Tetragonal Hf3Sc3Mn2Ru4 from first principles

This crystal was derived from Sc3MnRu2 (P4/mmm) by replacing 50% of the Sc by Hf in an ordered pattern.

VASP relaxed the cell in PBEsol, with PBE PAW potentials (Sc_sv, Mn_pv, Ru_pv, Hf_pv), a 500 eV cutoff, Gaussian smearing of 0.1 eV. That geometry also served for r2SCAN (VASP). A copy was also relaxed with the machine-learned potential MACE-MPA-0.

Computing times, on virtual CPUs of a shared Intel Xeon server
Method | k-points | One run
PBEsol (VASP) | 7×7×7 | not given
r2SCAN (VASP) | 7×7×7 | not given
MACE-MPA-0 | n/a | under 1 s on 1 CPU
PBEsol+DMFT (w2dynamics) | 8×8×8 | 21 min on 8 CPUs
One run is the wall time to compute the 12-atom cell from scratch, at fixed geometry with those k-points, plus any analysis of its bands, orbitals and charges, which differs between methods. DMFT's k-points and times are for primitive cells, which can have fewer atoms, and one run covers its bands and all the iterations of its loop.

The formation energy's elemental references include antiferromagnetic fcc Mn. Bulk Hf3Sc3Mn2Ru4 was computed with parallel spins. At its relaxed geometry under PBEsol, one antiparallel start ends about 170 meV per magnetic atom higher, and no other order was tried.

The crystal is tetragonal (I4/mmm). Its primitive cell in POSCAR format:
Hf3Sc3Mn2Ru4
1.0
-3.1756 3.1756 0
-3.1756 -3.1756 0
3.1756 0 9.5455
Hf Sc Mn Ru
3 3 2 4
Direct
0 0 0
0.6653 0.6653 0.3305
0.3347 0.3347 0.6695
0.5 0.5 0
0.1664 0.1664 0.3328
0.8336 0.8336 0.6672
0.25 0.75 0.5
0.75 0.25 0.5
0.0843 0.5843 0.1685
0.5843 0.0843 0.1685
0.4157 0.9157 0.8315
0.9157 0.4157 0.8315

Property | PBEsol | MACE-MPA-0 | r2SCAN
Formation energy (eV/atom) | −0.460 | −0.502 | n/a
Spin moment per atom (μB) | 0.29 | n/a | 0.40
Volume per atom (Å³) | 16.04 | 16.78 | n/a
Bulk modulus (GPa) | n/a | 115 | n/a

It has no band gap in PBEsol. Dynamical mean-field theory (PBEsol+DMFT in w2dynamics; U = 6 eV and J = 0.76 eV on Mn d; U = 4.7 eV and J = 0.62 eV on Ru d) describes the paramagnet at 600 K. Such results depend on U and J. The paramagnet is a metal whose carriers scatter strongly off the large moments of Mn, so no mass enhancement is given. It has unscreened d moments of up to 2.1 μB.

At 0 K, MACE-MPA-0 finds no imaginary vibration in a supercell of 48 atoms. Its PBEsol energy of mixing from Sc3MnRu2 and Hf3MnRu2 in the P4/mmm structure is −4 meV/atom.